Ag5S2Cl (C2/m)

Ag5S2Cl was built from Ag5Se2Cl (C2/m) by replacing Se by S.

Structure relaxed by HSE06 in the program VASP. Also run on that structure: G0W0@HSE06 (VASP). Relaxed separately: r2SCAN (VASP) and the machine-learned potential PET-OMat-S.

Computing times, on virtual CPUs of a shared Intel Xeon server
Method | k-points | One run
HSE06 (VASP) | 3×3×2 | not given
r2SCAN (VASP) | 6×6×4 | not given
rSCAN (GPAW) | 6×6×4 | 3.5 min on 8 CPUs
mTASK (VASP) | 6×6×4 | not given
PBE0-1/3 (VASP) | 3×3×2 | not given
G0W0@HSE06 (VASP) | 3×3×2 | not given
QSGW (VASP) | 2×2×1 | not given
PET-OMat-S | n/a | under 1 s on 1 CPU
One run is the wall time to compute the 8-atom cell from scratch, at fixed geometry with those k-points, plus any analysis of its bands, orbitals and charges, which differs between methods. Semilocal runs correct the energies, forces and stresses of HSE06 (VASP) for a coarse k-mesh, and a single run's time leaves them out.

A machine-learned potential finds that this structure, once disturbed, distorts and gains at least 7 meV per atom. The G0W0@HSE06 gap is rough, as its basis and k-mesh aren't fully converged. The formation energy's elemental references include the S8 molecule. The HSE06 k-mesh is coarse, which can put its gap about 0.05 eV off.

Property | HSE06 | G0W0@HSE06 | r2SCAN | PET-OMat-S
Band gap (eV) | 1.87 | 2.14 | 1.15 | n/a
Formation energy (eV/atom) | −0.224 | n/a | −0.230 | −0.172
Volume per atom (Å³) | 21.51 | n/a | 20.43 | 21.24
Harmonic-mean electron mass (m_e) | 0.293 | n/a | 0.301 | n/a
Harmonic-mean hole mass (m_e) | 0.84 | n/a | 0.86 | n/a
Highest TO phonon at Γ (cm⁻¹) | n/a | n/a | n/a | 271

In HSE06 the gap is indirect; the conduction edge is mainly Ag s, Ag d and S s. QSGW tends to overestimate gaps. The self-consistent QSGW in the program VASP gives a band gap of 2.40 eV. PBE0-1/3 typically makes a semiconductor's gap 1.1 eV too wide. The hybrid PBE0-1/3 in the program VASP disagrees on the band gap, giving 3.13 eV.

At 0 K, PBEsol in the program VASP finds it unstable, with imaginary vibration at the zone centre (down to 37i cm⁻¹).

The crystal is monoclinic, C2/m (No. 12), with a = 6.864 Å, b = 6.948 Å, c = 7.988 Å, β = 115.4°. Its sites are Cl 2b (0, 1/2, 0); S 4i (0.166, 0, 0.338); Ag 2a (0, 0, 0), 8j (0.361, 0.273, 0.279).